Relaxed structures: InBi

In InBi, every Bi atom was replaced by N, P or As. Each began in the structure of InBi, and the atoms and the lattice relaxed within its symmetry.

InAs (Immm), relaxed in PBEsol:
{"group": "Immm", "cell": {"a": 3.983, "b": 4.015, "c": 5.648}, "sites": [["As", "2b", 0, 0.5, 0.5], ["In", "2d", 0, 0.5, 0]]}
